Crystal record: ZnSnCl6 (R-3)

The starting structure is that of AlH3 (R-3c), with H replaced by Cl and Al replaced by equal parts of Zn and Sn in one ordered arrangement.

Method
Structure relaxed by PBE in the program VASP. Also run on that structure: the hybrid HSE06@PBE (GPAW) and r2SCAN+D3(BJ) (GPAW). Relaxed separately: the machine-learned potential MACE-MPA-0.

Computing times, on virtual CPUs of a shared server
Method | k-points | One run
PBE (VASP) | 5×5×5 | not given
r2SCAN+D3(BJ) (GPAW) | 5×5×5 | 12 min on 2 CPUs
HSE06@PBE (GPAW) | 3×3×3 | 1.8 min on 2 CPUs
MACE-MPA-0 | n/a | under 1 s on 1 CPU
One run is the wall time to compute the 8-atom cell from scratch, at fixed geometry with those k-points, plus any analysis of its bands, orbitals and charges, which differs between methods.

Structure
The crystal is trigonal (R-3). Its primitive cell in extended XYZ format, in Å:
8
Lattice="3.1616 1.8253 5.6511 -3.1616 1.8253 5.6511 0 -3.6507 5.6511" pbc="T T T"
Cl -1.114 1.745 7.071
Cl 2.069 0.092 7.071
Cl 0.954 1.838 9.882
Cl -2.069 -0.092 9.882
Cl 1.114 -1.745 9.882
Cl -0.954 -1.838 7.071
Zn 0 0 8.477
Sn 0 0 0

Zn has 6 Cl at 2.50 Å; Sn has 6 Cl at 2.49 Å.

Stability
At 0 K, PBE finds no imaginary vibration at the zone centre.

Properties
Band gap (eV): PBE gives 1.73, HSE06@PBE gives 2.82, r2SCAN+D3(BJ) gives 2.16
Formation energy (eV/atom): PBE gives −0.914, MACE-MPA-0 gives −1.020
Volume per atom (Å³): PBE gives 24.46, MACE-MPA-0 gives 25.20
Mean static permittivity: PBE gives 23.7
Bulk modulus (GPa): PBE gives 24, MACE-MPA-0 gives 19
Harmonic-mean electron mass (m_e): PBE gives 0.529, r2SCAN+D3(BJ) gives 0.568
Long-wavelength refractive index: PBE gives 2.07

In PBE the gap is direct; the valence edge is mainly Cl p; the conduction edge is mainly Cl p and Sn s.